Relaxed structures: GeSb2Te4

One point defect at a time was put into GeSb2Te4: Ge vacancy; Sb vacancy; Ge-on-Te antisite (next to 3 Sb and 3 Te). The perfect cell has 28 atoms. Its lattice was held, and the atoms relaxed.

A neutral Ge vacancy in GeSb2Te4 (R-3m), 28-atom cell, relaxed in r2SCAN (VASP):
{"group": "R-3m", "cell": {"a": 8.589, "c": 39.254}, "sites": [["Ge", "9e", 0, 0.5, 0], ["Sb", "6c", 0, 0, 0.1477], ["Sb", "18h", 0.0077, 0.5039, 0.1386], ["Te", "6c", 0, 0, 0.2917], ["Te", "6c", 0, 0, 0.4175], ["Te", "18h", 0.0001, 0.5001, 0.2944], ["Te", "18h", 0.0006, 0.5003, 0.5674]]}

A neutral Ge-on-Te antisite (next to 3 Sb and 3 Te) in GeSb2Te4 (R-3m), 28-atom cell, relaxed in r2SCAN (VASP):
{"group": "R3m", "cell": {"a": 8.589, "c": 39.254}, "sites": [["Ge", "3a", 0, 0, 0.0025], ["Ge", "3a", 0, 0, 0.5809], ["Ge", "9b", 0.1691, 0.3381, 0.3323], ["Sb", "3a", 0, 0, 0.1522], ["Sb", "3a", 0, 0, 0.8583], ["Sb", "9b", 0.1678, 0.3355, 0.4744], ["Sb", "9b", 0.1732, 0.3464, 0.1942], ["Te", "3a", 0, 0, 0.288], ["Te", "3a", 0, 0, 0.4314], ["Te", "3a", 0, 0, 0.7047], ["Te", "9b", 0.0045, 0.5022, 0.7042], ["Te", "9b", 0.0187, 0.5094, 0.287], ["Te", "9b", 0.1686, 0.3372, 0.9019], ["Te", "9b", 0.1691, 0.3382, 0.7668]]}

A neutral Ge-on-Te antisite (next to 3 Sb and 3 Te) in GeSb2Te4 (R-3m), 28-atom cell, relaxed in PBE (VASP):
{"group": "R3m", "cell": {"a": 8.653, "c": 39.354}, "sites": [["Ge", "3a", 0, 0, 0.4978], ["Ge", "3a", 0, 0, 0.9194], ["Ge", "9b", 0.0043, 0.5021, 0.5007], ["Sb", "3a", 0, 0, 0.3489], ["Sb", "3a", 0, 0, 0.6413], ["Sb", "9b", 0.0023, 0.5011, 0.3598], ["Sb", "9b", 0.0135, 0.5067, 0.6391], ["Te", "3a", 0, 0, 0.0695], ["Te", "3a", 0, 0, 0.2113], ["Te", "3a", 0, 0, 0.7941], ["Te", "9b", 0.0042, 0.5021, 0.9313], ["Te", "9b", 0.005, 0.5025, 0.0677], ["Te", "9b", 0.1687, 0.3375, 0.1282], ["Te", "9b", 0.1753, 0.3505, 0.5457]]}
